Relaxed structures from a DFT study of Nb on Ge's site in GeSi (F-43m); ordered model

They can include metastable forms, forms that only their symmetry keeps from distorting, and reference structures, such as a clean host or a free molecule. Many lattices were held, and may come from another functional.

A supercell with the defect (31 Ge, 1 Nb and 32 Si atoms, charge -1, net moment 2 μB), relaxed in r2SCAN:
64
Lattice="0 11.1066 0 -11.1066 0 0 0 0 11.1066" pbc="T T T"
Ge -8.312 2.791 0.008
Ge -5.553 5.55 0
Ge 0 5.55 0
Ge -2.795 8.308 0.008
Ge -5.553 11.103 0
Nb 0 11.102 0
Si -9.668 1.435 1.439
Si -4.162 1.385 1.388
Si -6.93 4.173 1.385
Si -1.388 4.158 1.388
Si -9.719 6.941 1.388
Si -4.177 6.926 1.385
Si -6.944 9.715 1.388
Si -1.439 9.664 1.439
Ge -8.312 0.005 2.795
Ge -11.098 2.791 2.794
Ge -5.553 2.771 2.774
Ge -8.332 5.55 2.775
Ge -2.774 5.55 2.774
Ge -5.553 8.329 2.774
Ge -0.008 8.309 2.795
Ge -2.794 11.095 2.795
Si -6.93 1.382 4.177
Si -1.388 1.385 4.162
Si -9.722 4.173 4.177
Si -4.163 4.16 4.163
Si -6.943 6.94 4.163
Si -1.385 6.926 4.177
Si -9.719 9.715 4.162
Si -4.177 9.718 4.177
Ge -8.332 2.771 5.553
Ge -2.774 2.771 5.553
Ge 0 5.55 5.553
Ge -5.553 5.55 5.553
Ge -8.332 8.329 5.553
Ge -2.774 8.329 5.553
Ge -5.553 11.103 5.553
Ge 0 11.103 5.553
Si -9.719 1.385 6.945
Si -4.177 1.382 6.93
Si -6.943 4.16 6.943
Si -1.385 4.173 6.93
Si -9.722 6.926 6.93
Si -4.163 6.94 6.943
Si -6.93 9.718 6.93
Si -1.388 9.715 6.945
Ge -2.795 0.005 8.312
Ge -5.553 2.771 8.332
Ge -0.008 2.791 8.312
Ge -2.774 5.55 8.332
Ge -8.332 5.55 8.332
Ge -11.099 8.308 8.312
Ge -5.553 8.329 8.332
Ge -8.312 11.095 8.312
Si -6.945 1.385 9.719
Si -1.439 1.435 9.668
Si -9.719 4.159 9.719
Si -4.177 4.173 9.722
Si -6.93 6.926 9.722
Si -1.388 6.941 9.719
Si -9.667 9.663 9.667
Si -4.162 9.715 9.719
Ge -2.794 2.791 11.099
Ge -8.312 8.308 11.099

A supercell with the defect (107 Ge, 1 Nb and 108 Si atoms, charge -1, net moment 2 μB), relaxed in r2SCAN:
216
Lattice="0 16.6599 0 -16.6599 0 0 0 0 16.6599" pbc="T T T"
Ge -11.11 0 0
Ge -5.549 0 0
Nb 0 0 0
Ge -13.861 2.799 0.008
Ge -8.33 2.777 0
Ge 0 5.55 0
Ge -11.093 5.567 0
Ge -5.566 5.567 -0.001
Ge -13.883 8.33 0
Ge -8.33 8.33 0
Ge -2.776 8.33 0
Ge -11.093 11.094 -0.001
Ge -5.566 11.094 0
Ge 0 11.111 0
Ge -8.33 13.884 0
Ge -2.798 13.862 0.008
Si -15.218 1.442 1.443
Si -9.72 1.388 1.388
Si -4.161 1.388 1.389
Si -12.476 4.183 1.384
Si -6.943 4.166 1.389
Si -1.389 4.16 1.389
Si -15.272 6.94 1.388
Si -9.712 6.948 1.39
Si -4.166 6.942 1.389
Si -12.494 9.717 1.389
Si -6.948 9.712 1.39
Si -1.388 9.72 1.388
Si -15.272 12.499 1.389
Si -9.718 12.494 1.389
Si -4.184 12.476 1.384
Si -1.443 15.217 1.443
Si -12.499 15.271 1.389
Si -6.94 15.272 1.388
Ge -13.861 0.009 2.798
Ge -8.33 0 2.776
Ge -16.651 2.799 2.798
Ge -11.107 2.778 2.777
Ge -5.551 2.774 2.774
Ge -13.882 5.553 2.777
Ge -8.33 5.554 2.777
Ge -2.774 5.552 2.774
Ge -11.106 8.33 2.777
Ge -5.553 8.33 2.777
Ge 0 8.33 2.776
Ge -13.885 11.109 2.774
Ge -8.33 11.107 2.777
Ge -2.777 11.108 2.777
Ge -11.108 13.886 2.774
Ge -5.552 13.883 2.777
Ge -0.008 13.862 2.798
Ge -2.798 16.652 2.798
Si -12.476 1.383 4.184
Si -6.943 1.389 4.166
Si -1.389 1.388 4.161
Si -15.277 4.183 4.184
Si -9.719 4.164 4.165
Si -4.164 4.163 4.164
Si -12.496 6.941 4.165
Si -6.941 6.941 4.166
Si -1.389 6.942 4.166
Si -15.271 9.717 4.166
Si -9.719 9.719 4.166
Si -4.165 9.718 4.165
Si -12.497 12.496 4.164
Si -6.942 12.495 4.165
Si -1.384 12.476 4.184
Si -15.272 15.271 4.161
Si -9.718 15.27 4.166
Si -4.184 15.276 4.184
Ge 0 0 5.549
Ge -11.093 0.001 5.566
Ge -5.566 0 5.566
Ge -13.882 2.778 5.552
Ge -8.33 2.778 5.553
Ge -2.774 2.774 5.551
Ge -11.107 5.553 5.553
Ge -5.552 5.552 5.552
Ge 0.001 5.567 5.566
Ge -13.882 8.33 5.553
Ge -8.33 8.33 5.553
Ge -2.777 8.33 5.553
Ge -11.108 11.108 5.552
Ge -5.552 11.107 5.553
Ge 0 11.094 5.566
Ge -13.885 13.886 5.551
Ge -8.33 13.883 5.553
Ge -2.777 13.883 5.552
Si -15.272 1.388 6.94
Si -9.712 1.389 6.948
Si -4.166 1.389 6.943
Si -12.496 4.164 6.942
Si -6.941 4.165 6.941
Si -1.389 4.166 6.943
Si -15.271 6.948 6.948
Si -9.719 6.941 6.942
Si -4.166 6.941 6.941
Si -12.495 9.719 6.941
Si -6.942 9.718 6.942
Si -1.39 9.712 6.948
Si -15.271 12.494 6.943
Si -9.719 12.494 6.941
Si -4.165 12.495 6.942
Si -12.494 15.27 6.943
Si -6.948 15.27 6.948
Si -1.388 15.272 6.94
Ge -13.883 0 8.33
Ge -8.33 0 8.33
Ge -2.776 0 8.33
Ge -11.106 2.778 8.33
Ge -5.553 2.778 8.33
Ge 0 2.777 8.33
Ge -13.882 5.554 8.33
Ge -8.33 5.553 8.33
Ge -2.777 5.554 8.33
Ge -11.107 8.33 8.33
Ge -5.553 8.33 8.33
Ge 0 8.33 8.33
Ge -13.882 11.107 8.33
Ge -8.33 11.107 8.33
Ge -2.777 11.107 8.33
Ge -11.106 13.883 8.33
Ge -5.553 13.883 8.33
Ge 0 13.884 8.33
Si -12.494 1.389 9.718
Si -6.948 1.389 9.712
Si -1.388 1.388 9.72
Si -15.271 4.166 9.718
Si -9.719 4.165 9.719
Si -4.165 4.164 9.719
Si -12.495 6.941 9.719
Si -6.942 6.941 9.719
Si -1.39 6.948 9.712
Si -15.271 9.712 9.712
Si -9.719 9.718 9.719
Si -4.166 9.719 9.719
Si -12.496 12.495 9.719
Si -6.941 12.494 9.719
Si -1.389 12.494 9.718
Si -15.272 15.272 9.72
Si -9.712 15.27 9.712
Si -4.166 15.27 9.718
Ge -11.093 0 11.093
Ge -5.566 0.001 11.093
Ge 0 0 11.11
Ge -13.885 2.774 11.108
Ge -8.33 2.778 11.106
Ge -2.777 2.778 11.107
Ge -11.108 5.552 11.108
Ge -5.552 5.553 11.107
Ge 0 5.567 11.093
Ge -13.882 8.33 11.106
Ge -8.33 8.33 11.107
Ge -2.777 8.33 11.106
Ge -11.107 11.107 11.107
Ge -5.552 11.108 11.108
Ge 0.001 11.094 11.093
Ge -13.882 13.883 11.107
Ge -8.33 13.883 11.106
Ge -2.774 13.886 11.108
Si -15.272 1.388 12.499
Si -9.718 1.389 12.494
Si -4.184 1.383 12.476
Si -12.497 4.163 12.497
Si -6.942 4.164 12.496
Si -1.384 4.183 12.476
Si -15.271 6.942 12.494
Si -9.719 6.941 12.495
Si -4.165 6.941 12.496
Si -12.496 9.718 12.496
Si -6.941 9.719 12.495
Si -1.389 9.717 12.494
Si -15.277 12.476 12.476
Si -9.719 12.495 12.496
Si -4.164 12.496 12.497
Si -12.476 15.276 12.476
Si -6.943 15.27 12.494
Si -1.389 15.271 12.499
Ge -8.33 0 13.883
Ge -2.798 0.009 13.861
Ge -11.108 2.774 13.885
Ge -5.552 2.778 13.882
Ge -0.008 2.799 13.861
Ge -13.885 5.552 13.885
Ge -8.33 5.554 13.882
Ge -2.777 5.553 13.882
Ge -11.106 8.33 13.882
Ge -5.553 8.33 13.882
Ge 0 8.33 13.883
Ge -13.882 11.108 13.882
Ge -8.33 11.107 13.882
Ge -2.774 11.109 13.885
Ge -16.651 13.862 13.861
Ge -11.107 13.883 13.882
Ge -5.551 13.886 13.885
Ge -13.861 16.652 13.861
Si -1.443 1.442 15.218
Si -15.218 15.217 15.218
Si -12.499 1.388 15.272
Si -6.94 1.388 15.272
Si -15.272 4.16 15.272
Si -9.718 4.166 15.271
Si -4.184 4.183 15.277
Si -12.494 6.942 15.271
Si -6.948 6.948 15.271
Si -1.388 6.94 15.272
Si -15.272 9.72 15.272
Si -9.712 9.712 15.271
Si -4.166 9.717 15.271
Si -12.476 12.476 15.277
Si -6.943 12.494 15.271
Si -1.389 12.499 15.272
Si -9.72 15.272 15.272
Si -4.161 15.271 15.272
Ge -2.798 2.799 16.651
Ge -13.861 13.862 16.651

A supercell with the defect (31 Ge, 1 Nb and 32 Si atoms, charge -1, net moment 2 μB), relaxed in HSE06 with r2SCAN's correction to the forces for the k-mesh:
64
Lattice="0 11.0927 0 -11.0927 0 0 0 0 11.0927" pbc="T T T"
Ge -5.546 0.001 -0.001
Ge -8.3 2.792 0.008
Ge -5.546 5.547 0
Ge 0.001 5.547 0
Ge -2.791 8.301 0.008
Nb 0 11.091 0.001
Si -9.655 1.437 1.437
Si -4.157 1.385 1.387
Si -6.922 4.171 1.383
Si -1.387 4.155 1.387
Si -9.708 6.936 1.387
Si -4.173 6.92 1.384
Si -6.937 9.706 1.387
Si -1.44 9.652 1.441
Ge -8.301 0.009 2.791
Ge -11.084 2.792 2.791
Ge -5.545 2.772 2.77
Ge -8.321 5.547 2.77
Ge -2.77 5.547 2.77
Ge -5.545 8.323 2.77
Ge -0.008 8.301 2.791
Ge -2.791 11.085 2.791
Si -6.922 1.383 4.172
Si -1.387 1.385 4.157
Si -9.71 4.171 4.172
Si -4.159 4.157 4.159
Si -6.935 6.934 4.159
Si -1.384 6.92 4.173
Si -9.708 9.706 4.157
Si -4.173 9.709 4.173
Ge -5.546 0.001 5.546
Ge 0.001 0.001 5.546
Ge -8.321 2.772 5.546
Ge -2.77 2.772 5.545
Ge -5.546 5.547 5.546
Ge 0 5.547 5.546
Ge -8.321 8.323 5.546
Ge -2.77 8.323 5.545
Si -9.707 1.385 6.937
Si -4.172 1.383 6.922
Si -6.935 4.157 6.935
Si -1.383 4.171 6.922
Si -9.71 6.92 6.921
Si -4.159 6.934 6.935
Si -6.921 9.709 6.921
Si -1.387 9.706 6.937
Ge -2.791 0.009 8.301
Ge -5.546 2.772 8.321
Ge -0.008 2.792 8.3
Ge -8.321 5.547 8.321
Ge -2.77 5.547 8.321
Ge -11.084 8.301 8.301
Ge -5.545 8.323 8.321
Ge -8.3 11.085 8.3
Si -6.937 1.385 9.707
Si -1.437 1.437 9.655
Si -9.708 4.156 9.708
Si -4.172 4.171 9.71
Si -6.921 6.92 9.71
Si -1.387 6.935 9.708
Si -9.654 9.654 9.654
Si -4.157 9.706 9.708
Ge -2.791 2.792 11.084
Ge -8.301 8.302 11.084

A supercell with the defect (31 Ge, 1 Nb and 32 Si atoms, charge -1, net moment 2 μB), relaxed in PBEsol with r2SCAN's correction to the forces for the k-mesh:
64
Lattice="0 11.1205 0 -11.1205 0 0 0 0 11.1205" pbc="T T T"
Ge -8.324 2.797 0.007
Ge -5.559 5.561 0.001
Ge -2.795 8.326 0.004
Si -9.691 1.429 1.434
Si -4.168 1.389 1.39
Si -6.94 4.18 1.39
Si -1.389 4.168 1.389
Si -4.181 6.94 1.388
Si -9.731 6.952 1.39
Si -6.952 9.731 1.389
Si -1.428 9.692 1.429
Ge -8.322 0.005 2.795
Ge -11.115 2.798 2.794
Ge -5.56 2.778 2.778
Ge -8.343 5.561 2.778
Ge -2.777 5.561 2.777
Ge -5.56 8.344 2.777
Ge -0.004 8.326 2.795
Ge -2.794 11.116 2.794
Si -6.94 1.386 4.183
Si -1.39 1.389 4.168
Si -9.734 4.18 4.183
Si -4.169 4.168 4.17
Si -1.388 6.94 4.181
Si -6.953 6.951 4.169
Si -9.731 9.73 4.168
Si -4.18 9.732 4.18
Ge -11.119 0.002 5.559
Ge -5.559 -0.001 5.559
Ge -8.342 2.778 5.561
Ge -2.778 2.778 5.56
Ge -5.56 5.561 5.56
Ge -0.001 5.561 5.559
Ge -8.343 8.343 5.56
Ge -2.777 8.344 5.56
Si -4.183 1.386 6.94
Si -1.39 4.18 6.94
Si -9.734 6.937 6.94
Si -6.94 9.731 6.94
Si -9.732 1.389 6.954
Si -6.952 4.168 6.952
Si -4.17 6.951 6.953
Si -1.389 9.731 6.952
Ge -2.795 0.005 8.322
Ge -5.561 2.778 8.342
Ge -0.007 2.797 8.324
Ge -8.342 5.56 8.342
Ge -2.778 5.561 8.343
Ge -11.115 8.325 8.322
Ge -5.56 8.343 8.343
Ge -8.324 11.114 8.324
Si -6.954 1.389 9.732
Si -1.434 1.429 9.691
Si -9.732 4.166 9.732
Si -4.183 4.18 9.734
Si -6.94 6.937 9.734
Si -1.39 6.952 9.731
Si -9.69 9.685 9.69
Si -4.168 9.73 9.732
Nb -11.117 0.001 11.118
Ge -5.559 0.002 11.119
Ge -2.794 2.798 11.115
Ge -11.119 5.562 11.119
Ge -8.322 8.326 11.115
